Ti3FeCoZn (I4/mmm)

This crystal was built from Ti3Fe2Zn (P4/mmm) by replacing 50% of the Fe by Co in an ordered pattern.

VASP relaxed the cell in r2SCAN, with PBE PAW potentials (Ti_sv, Fe, Co, Zn), a 450 eV cutoff, Gaussian smearing of 0.1 eV. That geometry also served for MS-PBEl (VASP). A copy was also relaxed with PBEsol (VASP) and the machine-learned potential PET-OMat-S.

Computing times, on virtual CPUs of a shared Intel Xeon server
Method | k-points | One run
r2SCAN (VASP) | 8×8×8 | not given
PBEsol (VASP) | 8×8×8 | not given
MS-PBEl (VASP) | 8×8×8 | not given
PET-OMat-S | n/a | under 1 s on 1 CPU
PBEsol+DMFT (w2dynamics) | 8×8×8 | 13 min on 16 CPUs
One run is the wall time to compute the 12-atom cell from scratch, at fixed geometry with those k-points, plus any analysis of its bands, orbitals and charges, which differs between methods. DMFT's k-points and times are for primitive cells, which can have fewer atoms, and one run covers its bands and all the iterations of its loop.

r2SCAN tends to overstate a metal's moments. MS-PBEl is a meta-GGA “made simple”, meant for molecules on metals. The density of states is a broadened average over interpolated bands, and can be 20% or more from the value at the Fermi level itself. The spins were started parallel, and another order may lie lower.

The crystal is tetragonal (I4/mmm). Its primitive cell in POSCAR format:
Ti3FeCoZn
1.0
-3.0351 3.0351 0
-3.0351 -3.0351 0
3.0351 0 9.1372
Ti Co Fe Zn
6 2 2 2
Direct
0 0 0
0.5 0.5 0
0.1593 0.1593 0.3186
0.6593 0.6593 0.3186
0.3407 0.3407 0.6814
0.8407 0.8407 0.6814
0.0823 0.5823 0.1646
0.4177 0.9177 0.8354
0.5827 0.0827 0.1654
0.9173 0.4173 0.8346
0.25 0.75 0.5
0.75 0.25 0.5

Formation energy (eV/atom): PBEsol gives −0.352, PET-OMat-S gives −0.325
Spin moment per atom (μB): PBEsol gives 0.14, MS-PBEl gives 0.16
Volume per atom (Å³): PBEsol gives 13.31, PET-OMat-S gives 13.90
Bulk modulus (GPa): PET-OMat-S gives 138
Density of states within 0.4 eV of E_F (states/eV per atom): PBEsol gives 0.84, MS-PBEl gives 0.62

Dynamical mean-field theory (PBEsol+DMFT in w2dynamics; U = 7.3 eV and J = 0.88 eV on Co d; U = 6.6 eV and J = 0.82 eV on Fe d; U = 3.7 eV and J = 0.57 eV on Ti d) describes the paramagnet at 600 K. Such results depend on U and J. The paramagnet is a Fermi liquid. It has a mass enhancement of 1.6 and no large unscreened d moment.

At 0 K, PET-OMat-S finds no imaginary vibration in a supercell of 48 atoms.